Hexagonal Rb6NiO4 from first principles

The starting structure is that of K6MgO4 (P63mc), with Mg replaced by Ni, and K replaced by Rb.

VASP relaxed the atoms and the lattice in PBE+U, with PBE PAW potentials (O, Ni_pv, Rb_sv), a 520 eV cutoff, Gaussian smearing of 0.05 eV, U = 6.2 eV on Ni d and 3×3×3 k-points along the computed cell's own vectors. r2SCAN was run once at that geometry, with no U, from the same starting spins. The spins are collinear and spin–orbit coupling is left out, so no moment has an orbital part. An atom's moment is the part within a sphere round it, so the atoms' moments needn't add up to the cell's. In a test, such moments on V to Ni lay typically 0.2 to 0.4 μB from measured ordered moments. In a test, a search of spin orders like the one below ended with antiparallel spins for three in four known antiferromagnets, and with parallel ones for seven in eight ferromagnets.

Computing times, on virtual CPUs of a shared Intel Xeon server
Method | k-points | Work | Runs | Total CPU time
PBE+U (VASP) | 3×3×3 | 1 cell of 22 atoms, relaxed | 3 | 66 min
r2SCAN (VASP) | 3×3×3 | 1 cell of 22 atoms, fixed geometry | 1 | 48 min
A total includes any relaxation, mostly from another method's geometry, and further runs for band edges, spin states, other properties or references, whose cells and meshes can differ.

The PBE+U formation energy is against the pure elements, each relaxed by the same method but with no U on Ni. It includes the fitted corrections of Wang et al. (2021) that the Materials Project uses: −0.687 eV for each O and −2.541 eV for each Ni. In a test on known compounds, such values lay typically 0.05 eV per atom from measured enthalpies, and over 0.18 in one case of ten. It doesn't show whether the crystal is stable against other compounds.

The crystal is hexagonal (P63mc). Its 22-atom cell in extended XYZ format, in Å:
22
Lattice="9.0665 0 0 -4.5333 7.8518 0 0 0 6.9431" pbc="T T T"
O 4.533 2.617 3.58
O 0 5.235 0.109
O 0 3.251 4.288
O 6.251 1.626 0.817
O 2.816 1.626 0.817
O 1.718 6.226 4.288
O -1.718 6.226 4.288
O 4.533 4.601 0.817
Ni 4.533 2.617 1.537
Ni 0 5.235 5.008
Rb 2.792 3.622 5.757
Rb 0 7.245 2.286
Rb 6.274 3.622 5.757
Rb -1.741 4.229 2.286
Rb 1.741 4.229 2.286
Rb 4.533 0.607 5.757
Rb 0 2.286 6.87
Rb 7.087 1.143 3.398
Rb 1.979 1.143 3.398
Rb 2.554 6.709 6.87
Rb -2.554 6.709 6.87
Rb 4.533 5.566 3.398

Spin moments in μB, in the same order of atoms:
PBE+U: 0.04 0.04 0.03 0.03 0.03 0.03 0.03 0.03 1.78 1.78 0.00 0.00 0.00 0.00 0.00 0.00 0.00 0.00 0.00 0.00 0.00 0.00
r2SCAN: 0.07 0.07 0.07 0.07 0.07 0.07 0.07 0.07 1.62 1.62 0.00 0.00 0.00 0.00 0.00 0.00 0.00 0.00 0.00 0.00 0.00 0.00

Property | Method and value
Net spin moment of the 22-atom cell | PBE+U gives 4.00 μB, r2SCAN gives 4.00 μB
Formation energy | PBE+U gives −1.159 eV/atom
Volume | PBE+U gives 22.47 Å³ per atom

In PBE+U the state given has parallel spins, and a gap at the computed k-points. Its spins started with sizes of 3 μB on Ni. The crystal was first relaxed from a start with parallel spins, and one other pattern of signs was then tried at that geometry. The first state is the one given. The other had antiparallel spins that cancel, and lay within 1 meV per atom of Ni of it, above or below. So small a difference leaves the true order open. The relaxation kept the symmetry of the atoms and their starting spins. Any distortions of under 0.02 Å were then averaged out.